Relaxed structures: AuCu2Sn

In AuCu2Sn, every Cu atom was replaced by Ni, Pd or Ag. Each began in the structure of AuCu2Sn, and the atoms and the lattice relaxed within its symmetry.

AuCu2Sn (Ama2), relaxed in PBEsol (VASP):
{"group": "Ama2", "cell": {"a": 4.322, "b": 10.164, "c": 5.709}, "sites": [["Au", "4b", 0.25, 0.0908, 0.2387], ["Cu", "4b", 0.25, 0.0714, 0.7659], ["Cu", "4b", 0.25, 0.3499, 0.4819], ["Sn", "4b", 0.25, 0.3333, 0.0136]]}

AuCu2Sn (Ama2), relaxed in PBE (SIESTA):
{"group": "Ama2", "cell": {"a": 4.458, "b": 10.381, "c": 5.799}, "sites": [["Au", "4b", 0.25, 0.0893, 0.2388], ["Cu", "4b", 0.25, 0.0719, 0.7662], ["Cu", "4b", 0.25, 0.3526, 0.484], ["Sn", "4b", 0.25, 0.3322, 0.011]]}

AuNi2Sn (Ama2), relaxed in PBE (SIESTA):
{"group": "Ama2", "cell": {"a": 4.504, "b": 9.971, "c": 5.51}, "sites": [["Au", "4b", 0.25, 0.0822, 0.2248], ["Ni", "4b", 0.25, 0.0782, 0.7499], ["Ni", "4b", 0.25, 0.3255, 0.502], ["Sn", "4b", 0.25, 0.3363, 0.0233]]}

AuPd2Sn (Ama2), relaxed in PBE (SIESTA):
{"group": "Ama2", "cell": {"a": 4.749, "b": 10.277, "c": 5.747}, "sites": [["Au", "4b", 0.25, 0.0775, 0.2349], ["Pd", "4b", 0.25, 0.0796, 0.7466], ["Pd", "4b", 0.25, 0.3242, 0.5029], ["Sn", "4b", 0.25, 0.3325, 0.0156]]}

AuAg2Sn (Ama2), relaxed in PBE (SIESTA):
{"group": "Ama2", "cell": {"a": 4.887, "b": 10.574, "c": 6.132}, "sites": [["Ag", "4b", 0.25, 0.159, 0.0019], ["Ag", "4b", 0.25, 0.4173, 0.7432], ["Au", "4b", 0.25, 0.4127, 0.2531], ["Sn", "4b", 0.25, 0.1637, 0.5018]]}

AuNi2Sn (Ama2), held on the lattice of AuCu2Sn, relaxed in PBEsol (VASP):
{"group": "Ama2", "cell": {"a": 4.322, "b": 10.163, "c": 5.709}, "sites": [["Au", "4b", 0.25, 0.0869, 0.2243], ["Ni", "4b", 0.25, 0.0728, 0.7587], ["Ni", "4b", 0.25, 0.3272, 0.4883], ["Sn", "4b", 0.25, 0.3384, 0.0287]]}

AuNi2Sn (Ama2), held on the lattice of AuCu2Sn, relaxed in PBE (SIESTA):
{"group": "Ama2", "cell": {"a": 4.458, "b": 10.382, "c": 5.798}, "sites": [["Au", "4b", 0.25, 0.0852, 0.2206], ["Ni", "4b", 0.25, 0.0727, 0.7579], ["Ni", "4b", 0.25, 0.3261, 0.4922], ["Sn", "4b", 0.25, 0.3387, 0.0292]]}
